Relaxed structures: GaAl4As5

A uniaxial stress strained GaAl4As5 along [110]. Positive strain is tensile. Indices refer to the conventional cell of the ordered crystal (I-4m2). On the cubic axes of the simpler crystal in which Al and Ga aren't told apart, [110] is of the type <100>. The atoms and the rest of the lattice relaxed, so that the only stress is the imposed one.

GaAl4As5 (I-4m2), relaxed in HSE06 (VASP):
{"group": "I-4m2", "cell": {"a": 4.013, "c": 28.36}, "sites": [["Al", "4e", 0, 0, 0.2], ["Al", "4e", 0, 0, 0.4], ["As", "2c", 0, 0.5, 0.25], ["As", "4f", 0, 0.5, 0.0502], ["As", "4f", 0, 0.5, 0.65], ["Ga", "2a", 0, 0, 0]]}

GaAl4As5 (I-4m2), relaxed in PBEsol (VASP):
{"group": "I-4m2", "cell": {"a": 4.017, "c": 28.361}, "sites": [["Al", "4e", 0, 0, 0.1999], ["Al", "4e", 0, 0, 0.4002], ["As", "2c", 0, 0.5, 0.25], ["As", "4f", 0, 0.5, 0.0499], ["As", "4f", 0, 0.5, 0.6499], ["Ga", "2a", 0, 0, 0]]}

GaAl4As5 (I-4m2), -1% uniaxial strain along [110], relaxed in HSE06 (VASP):
{"group": "F222", "cell": {"a": 5.618, "b": 5.694, "c": 28.453}, "sites": [["Al", "8g", 0, 0, 0.2], ["Al", "8g", 0, 0, 0.4], ["As", "4c", 0.25, 0.25, 0.25], ["As", "8h", 0.25, 0.25, 0.0502], ["As", "8h", 0.25, 0.25, 0.65], ["Ga", "4a", 0, 0, 0]]}

GaAl4As5 (I-4m2), -1% uniaxial strain along [110], relaxed in PBEsol (VASP):
{"group": "F222", "cell": {"a": 5.624, "b": 5.7, "c": 28.457}, "sites": [["Al", "8g", 0, 0, 0.1999], ["Al", "8g", 0, 0, 0.4002], ["As", "4c", 0.25, 0.25, 0.25], ["As", "8h", 0.25, 0.25, 0.0499], ["As", "8h", 0.25, 0.25, 0.6499], ["Ga", "4a", 0, 0, 0]]}

GaAl4As5 (I-4m2), -1% uniaxial strain along [110], relaxed in r2SCAN (VASP):
{"group": "F222", "cell": {"a": 5.62, "b": 5.695, "c": 28.444}, "sites": [["Al", "8g", 0, 0, 0.2], ["Al", "8g", 0, 0, 0.4001], ["As", "4c", 0.25, 0.25, 0.25], ["As", "8h", 0.25, 0.25, 0.0501], ["As", "8h", 0.25, 0.25, 0.6499], ["Ga", "4a", 0, 0, 0]]}

GaAl4As5 (I-4m2), +1% uniaxial strain along [110], relaxed in HSE06 (VASP):
{"group": "F222", "cell": {"a": 5.658, "b": 5.732, "c": 28.277}, "sites": [["Al", "8g", 0, 0, 0.2], ["Al", "8g", 0, 0, 0.4], ["As", "4d", 0.25, 0.25, 0.75], ["As", "8h", 0.25, 0.25, 0.15], ["As", "8h", 0.25, 0.25, 0.5502], ["Ga", "4a", 0, 0, 0]]}

GaAl4As5 (I-4m2), +1% uniaxial strain along [110], relaxed in PBEsol (VASP):
{"group": "F222", "cell": {"a": 5.662, "b": 5.738, "c": 28.268}, "sites": [["Al", "8g", 0, 0, 0.1999], ["Al", "8g", 0, 0, 0.4002], ["As", "4d", 0.25, 0.25, 0.75], ["As", "8h", 0.25, 0.25, 0.1499], ["As", "8h", 0.25, 0.25, 0.5499], ["Ga", "4a", 0, 0, 0]]}

GaAl4As5 (I-4m2), +1% uniaxial strain along [110], relaxed in r2SCAN (VASP):
{"group": "F222", "cell": {"a": 5.659, "b": 5.734, "c": 28.261}, "sites": [["Al", "8g", 0, 0, 0.2], ["Al", "8g", 0, 0, 0.4001], ["As", "4d", 0.25, 0.25, 0.75], ["As", "8h", 0.25, 0.25, 0.1499], ["As", "8h", 0.25, 0.25, 0.5501], ["Ga", "4a", 0, 0, 0]]}

GaAl4As5 (I-4m2), +2% uniaxial strain along [110], relaxed in HSE06 (VASP):
{"group": "F222", "cell": {"a": 5.641, "b": 5.789, "c": 28.19}, "sites": [["Al", "8g", 0, 0, 0.2], ["Al", "8g", 0, 0, 0.4], ["As", "4d", 0.25, 0.25, 0.75], ["As", "8h", 0.25, 0.25, 0.15], ["As", "8h", 0.25, 0.25, 0.5502], ["Ga", "4a", 0, 0, 0]]}

GaAl4As5 (I-4m2), +2% uniaxial strain along [110], relaxed in PBEsol (VASP):
{"group": "F222", "cell": {"a": 5.644, "b": 5.794, "c": 28.179}, "sites": [["Al", "8g", 0, 0, 0.1999], ["Al", "8g", 0, 0, 0.4002], ["As", "4d", 0.25, 0.25, 0.75], ["As", "8h", 0.25, 0.25, 0.1499], ["As", "8h", 0.25, 0.25, 0.55], ["Ga", "4a", 0, 0, 0]]}

GaAl4As5 (I-4m2), +2% uniaxial strain along [110], relaxed in r2SCAN (VASP):
{"group": "F222", "cell": {"a": 5.643, "b": 5.791, "c": 28.174}, "sites": [["Al", "8g", 0, 0, 0.2], ["Al", "8g", 0, 0, 0.4001], ["As", "4d", 0.25, 0.25, 0.75], ["As", "8h", 0.25, 0.25, 0.1499], ["As", "8h", 0.25, 0.25, 0.5502], ["Ga", "4a", 0, 0, 0]]}

GaAl4As5 (I-4m2), +2% uniaxial strain along [110], other dimensions held, relaxed in HSE06 (VASP):
{"group": "F222", "cell": {"a": 5.675, "b": 5.789, "c": 28.361}, "sites": [["Al", "8g", 0, 0, 0.2], ["Al", "8g", 0, 0, 0.4], ["As", "4d", 0.25, 0.25, 0.75], ["As", "8h", 0.25, 0.25, 0.15], ["As", "8h", 0.25, 0.25, 0.5502], ["Ga", "4a", 0, 0, 0]]}

GaAl4As5 (I-4m2), +2% uniaxial strain along [110], other dimensions held, relaxed in PBEsol (VASP):
{"group": "F222", "cell": {"a": 5.681, "b": 5.794, "c": 28.361}, "sites": [["Al", "8g", 0, 0, 0.1999], ["Al", "8g", 0, 0, 0.4002], ["As", "4d", 0.25, 0.25, 0.75], ["As", "8h", 0.25, 0.25, 0.1499], ["As", "8h", 0.25, 0.25, 0.55], ["Ga", "4a", 0, 0, 0]]}

GaAl4As5 (I-4m2), +2% uniaxial strain along [110], other dimensions held, relaxed in r2SCAN (VASP):
{"group": "F222", "cell": {"a": 5.677, "b": 5.791, "c": 28.351}, "sites": [["Al", "8g", 0, 0, 0.2], ["Al", "8g", 0, 0, 0.4001], ["As", "4d", 0.25, 0.25, 0.75], ["As", "8h", 0.25, 0.25, 0.1499], ["As", "8h", 0.25, 0.25, 0.5502], ["Ga", "4a", 0, 0, 0]]}
